Computed properties of LaY2Cd3 (P-3m1)

LaY2Cd3 was derived from LaCd (Pm-3m) by replacing 66.7% of the La by Y in an ordered pattern.

How was it computed?
VASP relaxed the cell in r2SCAN, with PBE PAW potentials (Y_sv, Cd, La), a 450 eV cutoff, Gaussian smearing of 0.1 eV. That geometry also served for WC (GPAW). A copy was also relaxed with PBEsol (VASP) and the machine-learned potential PET-MAD-S 1.6.

Computing times, on virtual CPUs of a shared Intel Xeon server
Method | k-points | One run
r2SCAN (VASP) | 8×8×6 | not given
r2SCAN (GPAW) | 8×8×6 | 4.3 min on 8 CPUs
PBEsol (VASP) | 8×8×6 | not given
WC (GPAW) | 8×8×6 | 3.3 min on 2 CPUs
SCAN (VASP) | 8×8×6 | not given
PET-MAD-S 1.6 | n/a | under 1 s on 1 CPU
One run is the wall time to compute the 6-atom cell from scratch, at fixed geometry with those k-points, plus any analysis of its bands, orbitals and charges, which differs between methods.

The density of states is a broadened average over interpolated bands, and can be 20% or more from the value at the Fermi level itself.

Where are the atoms?
The crystal is trigonal (P-3m1). Its primitive cell in fractional coordinates:
a, b, c = 5.389, 5.389, 6.595 Å; α, β, γ = 90°, 90°, 60°
Cd 0 0 0.0002
Cd 0.3333 0.3333 0.3333
Cd 0.6667 0.6667 0.6664
Y 0.6667 0.6667 0.1818
Y 0 0 0.4849
La 0.3333 0.3333 0.8333

What is known of its stability?
At 0 K, PET-MAD-S 1.6 finds no imaginary vibration in a supercell of 48 atoms. Its r2SCAN energy of mixing from LaCd and YCd in the Pm-3m structure is +17 meV/atom.

What does the calculation predict?
Method | Formation energy (eV/atom) | Volume per atom (Å³) | Bulk modulus (GPa) | Density of states within 0.4 eV of E_F (states/eV per atom)
r2SCAN | −0.391 | 27.64 | n/a | 0.88
PBEsol | −0.336 | 26.43 | n/a | 1.01
PET-MAD-S 1.6 | −0.391 | 27.38 | 57 | n/a
WC | n/a | n/a | n/a | 1.02

It has no band gap in r2SCAN.